Computed properties of Sr4P2BrI (R-3m)

Sr4P2BrI was modelled from Sr4N2BrI (R-3m) by replacing N by P.

Method
We optimised the atoms and lattice with plane-wave r2SCAN in our DFT code, keeping the symmetry. For comparison we relaxed it with the hybrid HSE06 (VASP), PBEsol (our DFT code) and the machine-learned potential PET-OMat-S.

Computing times, on virtual CPUs of a shared AMD EPYC server
Method | k-points | One run
r2SCAN (our DFT code) | 7×7×7 | 70 s on 1 CPU
PBEsol (our DFT code) | 7×7×7 | 36 s on 1 CPU
r2SCAN+SOC (our DFT code) | 7×7×7 | 83 s on 2 CPUs
HSE06 (VASP) | 4×4×4 | not given
PET-OMat-S | n/a | under 1 s on 1 CPU
One run is the wall time to compute the 8-atom cell from scratch, at fixed geometry with those k-points, plus any analysis of its bands, orbitals and charges, which differs between methods. Semilocal runs correct the energies, forces and stresses of HSE06 (VASP) for a coarse k-mesh, and a single run's time leaves them out.

Spin-orbit coupling is left out of the properties listed below, though the crystal holds I. The formation energy's elemental references include the Br2 molecule, the I2 molecule and orthorhombic P. The HSE06 k-mesh is coarse, which can put its gap about 0.05 eV off.

Structure
The crystal is trigonal (R-3m). Its primitive cell in fractional coordinates:
a, b, c = 4.499, 4.499, 15.444 Å; α, β, γ = 90°, 98.38°, 120°
P 0.4943 0.2471 0.7414
P 0.5057 0.7529 0.2586
Br 0 0.5 0.5
Sr 0.2394 0.1197 0.3591
Sr 0.7606 0.8803 0.6409
Sr 0.7721 0.386 0.1581
Sr 0.2279 0.614 0.8419
I 0 0 0

Properties
Property | r2SCAN | HSE06 | PBEsol | PET-OMat-S
Band gap (eV) | 1.91 | 2.36 | 1.43 | n/a
Formation energy (eV/atom) | −1.809 | −1.668 | −1.590 | −1.567
Volume per atom (Å³) | 33.36 | 33.48 | 31.99 | 33.83
Mean static permittivity | 10.8 | n/a | 12.1 | n/a
Bulk modulus (GPa) | n/a | n/a | 32 | 28
Harmonic-mean electron mass (m_e) | 0.453 | n/a | 0.424 | n/a
Harmonic-mean hole mass (m_e) | 0.85 | n/a | 0.68 | n/a
Long-wavelength refractive index | 2.23 | n/a | 2.41 | n/a

In r2SCAN the gap is indirect; the valence edge is mainly P p; the conduction edge is mainly Sr d.

Stability
At 0 K, r2SCAN finds no imaginary vibration at the zone centre.